Relaxed structures: Hf3Ti5Si8

The amount of Al in Hf3Ti5Si8 was varied, by putting it in place of one Si atom (site 7 of 8) in cells of 32 and 16 atoms. In each cell the atoms and the lattice relaxed.

Al substituting for Si (site 7 of 8) in Hf3Ti5Si8 (Pm), 6.25% Al, relaxed in r2SCAN:
32
Lattice="0 -7.3803 0 6.6768 -3.6902 -0.0093 -0.0142 3.6902 10.2078" pbc="T T T"
Ti 1.216 -7.382 0.645
Ti 1.216 -3.689 0.645
Si 3.074 -5.535 0.781
Si 3.074 -1.845 0.777
Si 6.422 -5.535 1.739
Si 6.424 -9.225 1.758
Ti 4.555 -7.381 1.891
Ti 4.555 -3.689 1.891
Ti 2.171 -5.535 3.19
Si 0.352 -3.693 3.179
Ti 2.166 -1.845 3.175
Si 0.352 0.002 3.179
Si 3.58 -7.388 4.323
Si 3.58 -3.683 4.323
Hf 5.5 -5.535 4.353
Hf 5.509 -1.845 4.416
Hf 1.152 -3.72 5.74
Hf 1.152 0.03 5.74
Si 3.123 -5.535 5.819
Si 3.045 -1.845 5.806
Al 6.247 -5.535 6.966
Ti 4.433 -3.633 7.021
Si 6.291 -1.845 6.992
Ti 4.433 -0.057 7.021
Hf 2.157 -5.535 8.33
Hf 2.164 -1.845 8.337
Si 0.186 -3.689 8.442
Si 0.186 -0.001 8.442
Si 3.677 -3.69 9.533
Si 3.677 0 9.533
Ti 5.468 -5.535 9.61
Ti 5.466 -1.845 9.578

Al substituting for Si (site 7 of 8) in Hf3Ti5Si8 (Pm), 6.25% Al, relaxed in PBEsol:
32
Lattice="0 -7.3499 0 6.6314 -3.6749 -0.0103 -0.0157 3.6749 10.1579" pbc="T T T"
Ti 1.211 -7.351 0.643
Ti 1.211 -3.674 0.643
Si 3.054 -5.512 0.786
Si 3.054 -1.837 0.782
Si 6.38 -9.187 1.739
Si 6.379 -5.512 1.72
Ti 4.527 -7.351 1.879
Ti 4.527 -3.674 1.879
Ti 2.157 -5.512 3.176
Si 0.354 -3.677 3.169
Ti 2.151 -1.837 3.162
Si 0.354 0.003 3.169
Si 3.555 -7.357 4.291
Hf 5.463 -5.512 4.325
Si 3.555 -3.668 4.291
Hf 5.473 -1.837 4.39
Hf 1.141 -3.706 5.716
Hf 1.141 0.031 5.716
Si 3.102 -5.512 5.798
Si 3.021 -1.837 5.783
Al 6.196 -5.512 6.924
Ti 4.397 -3.615 6.987
Si 6.242 -1.837 6.953
Ti 4.397 -0.06 6.987
Hf 2.137 -5.512 8.293
Hf 2.144 -1.837 8.3
Si 0.181 -3.672 8.409
Si 0.181 -0.003 8.409
Si 3.654 -3.675 9.478
Ti 5.427 -1.837 9.527
Si 3.654 0 9.478
Ti 5.429 -5.512 9.56

Al substituting for Si (site 7 of 8) in Hf3Ti5Si8 (Pm), 12.5% Al, relaxed in r2SCAN:
16
Lattice="0 -3.6896 0 -6.7037 0 0.0108 0.0164 0 -10.2543" pbc="T T T"
Ti -5.465 0 -9.591
Si -3.602 -1.845 -9.456
Si -0.233 -1.845 -8.492
Ti -2.11 0 -8.345
Si -6.331 0 -7.057
Ti -4.507 -1.845 -7.048
Hf -1.165 -1.845 -5.865
Si -3.094 0 -5.905
Hf -5.514 0 -4.497
Si -3.589 -1.845 -4.406
Al -0.399 -1.845 -3.235
Ti -2.277 0 -3.18
Hf -4.51 -1.845 -1.87
Si -6.503 0 -1.758
Si -2.999 0 -0.656
Ti -1.201 -1.845 -0.587

Al substituting for Si (site 7 of 8) in Hf3Ti5Si8 (Pm), 12.5% Al, relaxed in PBEsol:
16
Lattice="0 -3.6748 0 -6.6565 0 0.0119 0.0181 0 -10.2042" pbc="T T T"
Ti -5.421 0 -9.542
Si -3.573 -1.837 -9.4
Si -0.228 -1.837 -8.459
Ti -2.09 0 -8.306
Ti -4.473 -1.837 -7.01
Si -6.279 0 -7.016
Si -3.071 0 -5.884
Hf -1.154 -1.837 -5.842
Hf -5.477 0 -4.47
Si -3.564 -1.837 -4.378
Al -0.403 -1.837 -3.225
Ti -2.266 0 -3.163
Hf -4.483 -1.837 -1.855
Si -6.459 0 -1.74
Si -2.974 0 -0.659
Ti -1.192 -1.837 -0.587
